Relaxed structures: ZrGeTe4

Films of ZrGeTe4 with (110) faces were cut to different thicknesses. Each has the bulk's composition, and bare surfaces. The in-plane lattice was held at the bulk's, and all atoms relaxed.

ZrGeTe4 (Cmc21), relaxed in PBEsol (GPAW):
{"group": "Cmc2_1", "cell": {"a": 3.955, "b": 15.866, "c": 10.883}, "sites": [["Ge", "4a", 0, 0.229, 0.0379], ["Te", "4a", 0, 0.0154, 0.7578], ["Te", "4a", 0, 0.1011, 0.537], ["Te", "4a", 0, 0.2792, 0.8005], ["Te", "4a", 0, 0.382, 0.501], ["Zr", "4a", 0, 0.3493, 0.2268]]}

The (110) surface of ZrGeTe4 (Cmc21), 3.8 Å film, relaxed in PBEsol (GPAW):
12
Lattice="10.8825 0 0 0 8.1753 0 0 0 15.9528" pbc="T T F"
Te 1.022 2.663 5.834
Te 6.615 3.797 5.979
Te 5.137 0.221 7.106
Zr 2.681 1.747 7.794
Te 2.676 7.163 7.781
Ge 5.148 2.98 7.952
Ge 10.589 3.212 8
Zr 8.123 4.445 8.159
Te 8.117 7.205 8.172
Te 10.578 5.971 8.846
Te 1.173 2.394 9.973
Te 6.463 3.529 10.118

The (110) surface of ZrGeTe4 (Cmc21), 7.7 Å film, relaxed in PBEsol (GPAW):
24
Lattice="10.8825 0 0 0 8.1753 0 0 0 19.7945" pbc="T T F"
Te 0.156 1.685 6.197
Te 7.678 2.999 6.74
Zr 2.681 1.674 7.233
Ge 5.168 2.987 7.305
Te 10.507 5.827 7.328
Te 8.197 7.123 7.906
Te 2.256 7.255 8.186
Te 4.986 0.383 8.518
Ge 10.584 2.594 8.685
Zr 8.439 4.542 9.108
Te 5.427 4.695 9.292
Te 2.242 3.303 9.356
Te 7.683 1.897 10.439
Te 10.868 0.505 10.502
Zr 2.998 0.658 10.687
Ge 5.142 2.606 11.109
Te 10.427 4.817 11.277
Te 7.698 6.121 11.608
Te 2.755 6.253 11.889
Ge 10.609 2.214 12.489
Te 5.066 7.549 12.467
Zr 8.122 3.526 12.561
Te 2.237 2.201 13.054
Te 5.598 3.515 13.598

The (110) surface of ZrGeTe4 (Cmc21), 11.5 Å film, relaxed in PBEsol (GPAW):
36
Lattice="10.8825 0 0 0 8.1753 0 0 0 23.6362" pbc="T T F"
Te 0.146 1.605 6.194
Te 7.693 2.91 6.779
Zr 2.682 1.655 7.21
Ge 5.175 2.996 7.29
Te 10.515 5.709 7.342
Te 8.234 7.015 7.966
Te 2.266 7.218 8.157
Te 5.004 0.416 8.485
Ge 10.523 2.475 8.685
Zr 8.466 4.412 9.173
Te 2.181 3.304 9.304
Te 5.457 4.676 9.315
Te 10.836 0.35 10.382
Zr 2.945 0.669 10.594
Te 7.703 1.944 10.693
Ge 5.071 2.532 10.96
Te 10.451 4.775 11.299
Te 8.018 6.035 11.685
Te 2.577 6.349 11.951
Te 5.01 7.609 12.338
Ge 10.512 1.677 12.676
Te 2.262 2.265 12.943
Zr 8.386 3.539 13.042
Te 5.394 3.858 13.254
Te 7.622 0.905 14.332
Te 0.016 7.708 14.321
Zr 3.025 7.972 14.463
Ge 5.082 1.734 14.951
Te 10.445 3.793 15.151
Te 7.707 5.166 15.48
Te 2.792 5.369 15.67
Ge 10.616 1.212 16.347
Te 5.073 6.675 16.294
Zr 8.123 2.553 16.426
Te 2.251 1.298 16.857
Te 5.587 2.604 17.443
